Monoclinic Nb3CrN4 from first principles

Nb3CrN4 was modelled from Ti3CrN4 (C2/m; itself made from TiN by substitution) by replacing Ti by Nb.

How was it computed?
We optimised the atoms and lattice with plane-wave PBEsol, keeping the symmetry. We then ran r2SCAN on the result. For comparison we relaxed it with the machine-learned potential MACE-MPA-0.

Computing times, on virtual CPUs of a shared Intel Xeon (Granite Rapids) server
Method | k-points | One run
PBEsol | 13×13×8 | 1.7 min on 6 CPUs
r2SCAN | 13×13×8 | 2 min on 6 CPUs
MACE-MPA-0 | n/a | under 1 s on 1 CPU
One run is the wall time to compute the 8-atom cell from scratch, at fixed geometry with those k-points, plus any analysis of its bands, orbitals and charges, which differs between methods.

A machine-learned potential finds that this structure, once disturbed, distorts and gains at least 27 meV per atom. The density of states is a broadened average over interpolated bands, and can be 20% or more from the value at the Fermi level itself. Bulk Nb3CrN4 was computed with parallel spins. At its relaxed geometry under PBEsol, the lower of two antiparallel starts ends about 30 meV per magnetic atom lower, so the moment, gap and stability given are not the ground state's.

What does the calculation predict?
Formation energy (eV/atom): PBEsol gives −0.984, MACE-MPA-0 gives −0.816
Spin moment per atom (μB): PBEsol gives 0.29, r2SCAN gives 0.33
Volume per atom (Å³): PBEsol gives 10.03, MACE-MPA-0 gives 10.52
Bulk modulus (GPa): MACE-MPA-0 gives 260
Density of states at E_F (states/eV per atom): PBEsol gives 0.53, r2SCAN gives 0.40

It has no band gap in PBEsol, and the states at the Fermi level are mainly Nb d and Cr d.

What is known of its stability?
At 0 K, MACE-MPA-0 finds a vibration that is very soft or unstable.

Where are the atoms?
The crystal is monoclinic (C2/m). Its primitive cell in POSCAR format:
Nb3CrN4
1.0
5.0707 -1.5304 0.0112
5.0707 1.5304 0.0112
-0.9105 0 5.1704
N Nb Cr
4 3 1
Direct
0.8875 0.8875 0.1132
0.3745 0.3745 0.6394
0.1125 0.1125 0.8868
0.6255 0.6255 0.3606
0.745 0.745 0.7624
0.255 0.255 0.2376
0 0 0.5
0.5 0.5 0